Computed properties of Fe4Ni5PtCu2 (I4/mmm)

This crystal was derived from Fe2Ni3Cu (P4/mmm) by replacing 16.7% of the Ni by Pt in an ordered pattern.

How was it computed?
Structure relaxed by PBEsol in the program VASP. Also run on that structure: r2SCAN (VASP) and GAM (VASP).

Computing times, on virtual CPUs of a shared Intel Xeon server
Method | k-points | One run
PBEsol (VASP) | 9×9×9 | 4.5 min on 16 CPUs
GAM (VASP) | 9×9×9 | 10 min on 8 CPUs
r2SCAN (VASP) | 9×9×9 | 14 min on 16 CPUs
One run is the wall time to compute the 12-atom cell from scratch, at fixed geometry with those k-points, plus any analysis of its bands, orbitals and charges, which differs between methods.

GAM is a nonseparable gradient functional of the Minnesota family, made for molecules, including those with transition metals. The density of states is a broadened average over interpolated bands, and can be 20% or more from the value at the Fermi level itself. Bulk Fe4Ni5PtCu2 was computed with parallel spins. At its relaxed geometry under PBEsol, one antiparallel start ends about 50 meV per magnetic atom higher, and no other order was tried.

Where are the atoms?
The crystal is tetragonal (I4/mmm). Its primitive cell in POSCAR format:
Fe4Ni5PtCu2
1.0
0 0 3.5754
0 -3.5754 0
10.5555 1.7877 -1.7877
Fe Pt Ni Cu
4 1 5 2
Direct
0.9117 0.9117 0.8233
0.4117 0.4117 0.8233
0.5883 0.5883 0.1767
0.0883 0.0883 0.1767
0.5 0 0
0 0.5 0
0.3319 0.8319 0.6638
0.8322 0.3322 0.6645
0.1678 0.6678 0.3355
0.6681 0.1681 0.3362
0.75 0.75 0.5
0.25 0.25 0.5

What does the calculation predict?
Method | Formation energy (eV/atom) | Spin moment per atom (μB) | Volume per atom (Å³) | Density of states within 0.4 eV of E_F (states/eV per atom)
PBEsol | −0.054 | 1.10 | 11.24 | 0.94
r2SCAN | n/a | 1.22 | n/a | 0.67
GAM | n/a | 1.21 | n/a | 0.79

It has no band gap in PBEsol, and the states at the Fermi level are mainly Ni d and Fe d. The machine-learned potential SevenNet-0 has no result, as it relaxes the crystal to another structure.